Relaxed structures: HfS2

In a sheet of HfS2, every Hf atom was replaced by Ti, Zr, Nb or Sn. Each began in the structure of HfS2, and the atoms and the in-plane lattice relaxed within its symmetry.

A sheet of HfS2, relaxed in PBE (VASP):
3
Lattice="3.6429 0 0 -1.8214 3.1548 0 0 0 15.9163" pbc="T T F"
S 1.821 1.052 6.513
Hf 0 0 7.958
S 0 2.103 9.403

A sheet of ZrS2, relaxed in PBE (VASP):
3
Lattice="3.6835 0 0 -1.8417 3.19 0 0 0 15.9186" pbc="T T F"
S 1.842 1.063 6.51
Zr 0 0 7.959
S 0 2.127 9.409

A sheet of NbS2, held on the lattice of HfS2, relaxed in PBE (VASP):
3
Lattice="3.6432 0 0 -1.8216 3.1551 0 0 0 15.9163" pbc="T T F"
S 1.822 1.052 6.535
Nb 0 0 7.958
S 0 2.103 9.381
